Relaxed structures: Sn3N4

In Sn3N4, one Sn atom in 12 (4-fold site) was replaced by Al or Sb. All runs used one cell of 28 atoms, in which the atoms and the lattice relaxed.

Sn3N4 (I41/amd), relaxed in PBE (VASP):
{"group": "I4_1/amd", "origin": 2, "cell": {"a": 6.464, "c": 9.137}, "sites": [["N", "16h", 0, 0.0181, 0.7591], ["Sn", "4b", 0, 0.25, 0.375], ["Sn", "8c", 0, 0, 0]]}

Al substituting for Sn (4-fold site) in Sn3N4 (I41/amd), 1 in 12, spin-polarized, relaxed in PBE (VASP):
{"group": "P-4m2", "cell": {"a": 6.411, "c": 9.095}, "sites": [["Al", "1d", 0, 0, 0.5], ["N", "4j", 0, 0.2337, 0.1141], ["N", "4j", 0, 0.2547, 0.6261], ["N", "4k", 0.2318, 0.5, 0.864], ["N", "4k", 0.2697, 0.5, 0.3828], ["Sn", "1b", 0.5, 0.5, 0], ["Sn", "2g", 0, 0.5, 0.2498], ["Sn", "4j", 0, 0.248, 0.8708], ["Sn", "4k", 0.2447, 0.5, 0.6226]]}

Sb substituting for Sn (4-fold site) in Sn3N4 (I41/amd), 1 in 12, spin-polarized, relaxed in PBE (VASP):
{"group": "P-4m2", "cell": {"a": 6.494, "c": 9.165}, "sites": [["N", "4j", 0, 0.2306, 0.1165], ["N", "4j", 0, 0.2702, 0.6337], ["N", "4k", 0.2311, 0.5, 0.8658], ["N", "4k", 0.2684, 0.5, 0.3846], ["Sb", "1d", 0, 0, 0.5], ["Sn", "1b", 0.5, 0.5, 0], ["Sn", "2g", 0, 0.5, 0.2501], ["Sn", "4j", 0, 0.2507, 0.8763], ["Sn", "4k", 0.2519, 0.5, 0.6258]]}
